Relaxed structures: K2TaNbO6

Biaxial strain was applied to K2TaNbO6 in the (11-20) plane. Positive strain is tensile. Indices refer to the conventional cell of the ordered crystal (R3m). On the cubic axes of the simpler crystal in which Ta and Nb aren't told apart, (11-20) is of the type {110}. The atoms and the rest of the lattice relaxed, so that the only stress is the imposed one.

K2TaNbO6 (R3m), -1.5% biaxial strain in the (11-20) plane, relaxed in r2SCAN (VASP):
{"group": "Cm", "cell": {"a": 9.662, "b": 5.722, "c": 5.585, "beta": 125.22}, "sites": [["K", "2a", 0.0105, 0.5, 0.5272], ["K", "2a", 0.0107, 0, 0.0274], ["Nb", "2a", 0.2606, 0, 0.7683], ["O", "2a", 0.0104, 0.5, 0.0391], ["O", "2a", 0.0109, 0, 0.5397], ["O", "4b", 0.2607, 0.2488, 0.5372], ["O", "4b", 0.2607, 0.2513, 0.0371], ["Ta", "2a", 0.2606, 0.5, 0.2691]]}

K2TaNbO6 (R3m), -1.5% biaxial strain in the (11-20) plane, relaxed in PBE (VASP):
{"group": "Cm", "cell": {"a": 9.751, "b": 5.774, "c": 5.639, "beta": 125.2}, "sites": [["K", "2a", 0.0105, 0.5, 0.526], ["K", "2a", 0.0107, 0, 0.0262], ["Nb", "2a", 0.2604, 0, 0.7653], ["O", "2a", 0.0104, 0.5, 0.0401], ["O", "2a", 0.0111, 0, 0.5408], ["O", "4b", 0.2608, 0.2477, 0.5389], ["O", "4b", 0.2608, 0.2521, 0.0386], ["Ta", "2a", 0.2604, 0.5, 0.2662]]}

K2TaNbO6 (R3m), -3% biaxial strain in the (11-20) plane, relaxed in r2SCAN (VASP):
{"group": "Cm", "cell": {"a": 9.515, "b": 5.783, "c": 5.5, "beta": 125.22}, "sites": [["K", "2a", 0.0105, 0.5, 0.5273], ["K", "2a", 0.0109, 0, 0.0276], ["Nb", "2a", 0.2606, 0, 0.7673], ["O", "2a", 0.0101, 0.5, 0.042], ["O", "2a", 0.0111, 0, 0.543], ["O", "4b", 0.2607, 0.2481, 0.536], ["O", "4b", 0.2607, 0.2522, 0.036], ["Ta", "2a", 0.2606, 0.5, 0.2683]]}

K2TaNbO6 (R3m), -3% biaxial strain in the (11-20) plane, relaxed in PBE (VASP):
{"group": "Cm", "cell": {"a": 9.602, "b": 5.832, "c": 5.553, "beta": 125.2}, "sites": [["K", "2a", 0.0104, 0.5, 0.5263], ["K", "2a", 0.0109, 0, 0.0267], ["Nb", "2a", 0.2606, 0, 0.765], ["O", "2a", 0.01, 0.5, 0.0427], ["O", "2a", 0.0113, 0, 0.5439], ["O", "4b", 0.2607, 0.247, 0.5373], ["O", "4b", 0.2607, 0.253, 0.037], ["Ta", "2a", 0.2606, 0.5, 0.2662]]}

K2TaNbO6 (R3m), -3% biaxial strain in the (11-20) plane, relaxed in LDA (SIESTA):
{"group": "Imm2", "cell": {"a": 5.721, "b": 7.669, "c": 5.423}, "sites": [["K", "4d", 0, 0.2501, 0.0181], ["Nb", "2b", 0, 0.5, 0.5108], ["O", "4c", 0.2488, 0, 0.2733], ["O", "4c", 0.2499, 0, 0.7726], ["O", "4d", 0, 0.25, 0.5315], ["Ta", "2a", 0, 0, 0.5111]]}

K2TaNbO6 (R3m), -4.5% biaxial strain in the (11-20) plane, relaxed in r2SCAN (VASP):
{"group": "Cm", "cell": {"a": 9.368, "b": 5.854, "c": 5.415, "beta": 125.22}, "sites": [["K", "2a", 0.0104, 0.5, 0.527], ["K", "2a", 0.011, 0, 0.0276], ["Nb", "2a", 0.2606, 0, 0.7643], ["O", "2a", 0.0099, 0.5, 0.0474], ["O", "2a", 0.0113, 0, 0.5488], ["O", "4b", 0.2606, 0.2468, 0.5348], ["O", "4b", 0.2607, 0.2537, 0.0346], ["Ta", "2a", 0.2606, 0.5, 0.2655]]}

K2TaNbO6 (R3m), -4.5% biaxial strain in the (11-20) plane, relaxed in PBE (VASP):
{"group": "Cm", "cell": {"a": 9.454, "b": 5.901, "c": 5.468, "beta": 125.2}, "sites": [["K", "2a", 0.0104, 0.5, 0.5263], ["K", "2a", 0.011, 0, 0.0269], ["Nb", "2a", 0.2606, 0, 0.7629], ["O", "2a", 0.0098, 0.5, 0.0474], ["O", "2a", 0.0114, 0, 0.549], ["O", "4b", 0.2607, 0.2458, 0.5358], ["O", "4b", 0.2607, 0.2544, 0.0355], ["Ta", "2a", 0.2606, 0.5, 0.2644]]}

K2TaNbO6 (R3m), -4.5% biaxial strain in the (11-20) plane, relaxed in LDA (SIESTA):
{"group": "Imm2", "cell": {"a": 5.798, "b": 7.551, "c": 5.339}, "sites": [["K", "4d", 0, 0.2502, 0.0174], ["Nb", "2b", 0, 0.5, 0.5049], ["O", "4c", 0.2473, 0, 0.2721], ["O", "4c", 0.2488, 0.5, 0.2715], ["O", "4d", 0, 0.2501, 0.5404], ["Ta", "2a", 0, 0, 0.5055]]}

K2TaNbO6 (R3m), -4.5% biaxial strain in the (11-20) plane, other dimensions held, relaxed in r2SCAN (VASP):
{"group": "Cm", "cell": {"a": 9.368, "b": 5.663, "c": 5.415, "beta": 125.22}, "sites": [["K", "2a", 0.0105, 0.5, 0.5296], ["K", "2a", 0.0108, 0, 0.0299], ["Nb", "2a", 0.2607, 0, 0.7735], ["O", "2a", 0.0101, 0.5, 0.0391], ["O", "2a", 0.0112, 0, 0.5403], ["O", "4b", 0.2606, 0.25, 0.5335], ["O", "4b", 0.2607, 0.25, 0.0331], ["Ta", "2a", 0.2607, 0.5, 0.2739]]}

K2TaNbO6 (R3m), -4.5% biaxial strain in the (11-20) plane, other dimensions held, relaxed in PBE (VASP):
{"group": "Cm", "cell": {"a": 9.454, "b": 5.715, "c": 5.468, "beta": 125.2}, "sites": [["K", "2a", 0.0105, 0.5, 0.5287], ["K", "2a", 0.0108, 0, 0.0291], ["Nb", "2a", 0.2606, 0, 0.7711], ["O", "2a", 0.0099, 0.5, 0.0405], ["O", "2a", 0.0113, 0, 0.5418], ["O", "4b", 0.2606, 0.2503, 0.0338], ["O", "4b", 0.2607, 0.2495, 0.5344], ["Ta", "2a", 0.2606, 0.5, 0.2718]]}

K2TaNbO6 (R3m), -4.5% biaxial strain in the (11-20) plane, other dimensions held, relaxed in LDA (SIESTA):
{"group": "Imm2", "cell": {"a": 5.591, "b": 7.551, "c": 5.339}, "sites": [["K", "4d", 0, 0.2499, 0.0187], ["Nb", "2a", 0, 0, 0.5105], ["O", "4c", 0.2485, 0.5, 0.7716], ["O", "4c", 0.2494, 0, 0.772], ["O", "4d", 0, 0.25, 0.5336], ["Ta", "2b", 0, 0.5, 0.5108]]}
